Pt4In3Ga (I4/mmm)

Pt4In3Ga was modelled from Pt4Zn3Ga (I4/mmm) by replacing Zn by In.

The geometry is from PBEsol (our DFT code, 420 eV cutoff) under symmetry constraints. Values from the machine-learned potential PET-OMAD-S, r2SCAN (our DFT code) and optPBE-vdW (VASP) follow a separate relaxation.

Computing times, on virtual CPUs of a shared AMD EPYC server
Method | k-points | One run
PBEsol (our DFT code) | 9×9×9 | 52 s on 1 CPU
optPBE-vdW (VASP) | 9×9×9 | not given
r2SCAN (our DFT code) | 9×9×9 | 68 s on 1 CPU
PET-OMAD-S | n/a | under 1 s on 1 CPU
One run is the wall time to compute the 8-atom cell from scratch, at fixed geometry with those k-points, plus any analysis of its bands, orbitals and charges, which differs between methods.

PBEsol: This metal's shear constants change too much with the k-mesh or smearing to give. optPBE-vdW is a nonlocal van der Waals functional whose exchange was fitted to molecular dimers. The density of states is a broadened average over interpolated bands, and can be 20% or more from the value at the Fermi level itself. A review of the runs doubts the bulk modulus from PET-OMAD-S, as this method may have relaxed the cell to another structure than the given one.

The crystal is tetragonal (I4/mmm). Its primitive cell in extended XYZ format, in Å:
8
Lattice="2.2445 2.2445 6.6751 2.2445 -2.2445 6.6751 4.4891 0 0" pbc="T T T"
In 0 0 0
In 4.489 0 3.36
In 4.489 0 9.99
Ga 4.489 0 6.675
Pt 6.734 0 8.237
Pt 2.245 0 5.114
Pt 2.245 0 1.562
Pt 6.734 0 11.789

At 0 K, PET-OMAD-S finds no imaginary vibration in a supercell of 16 atoms.

Property | PBEsol | PET-OMAD-S | r2SCAN | optPBE-vdW
Formation energy (eV/atom) | −0.393 | −0.391 | −0.451 | −0.347
Volume per atom (Å³) | 16.81 | 16.83 | 17.03 | 17.86
Bulk modulus (GPa) | n/a | 153 | n/a | n/a
Density of states at E_F (states/eV per atom) | 0.39 | n/a | 0.36 | 0.40
Highest phonon at Γ (cm⁻¹) | 186 | 197 | 183 | n/a

It has no band gap in PBEsol. The hybrid HSE06 in our DFT code has no result, as its relaxation didn't settle in 14 steps.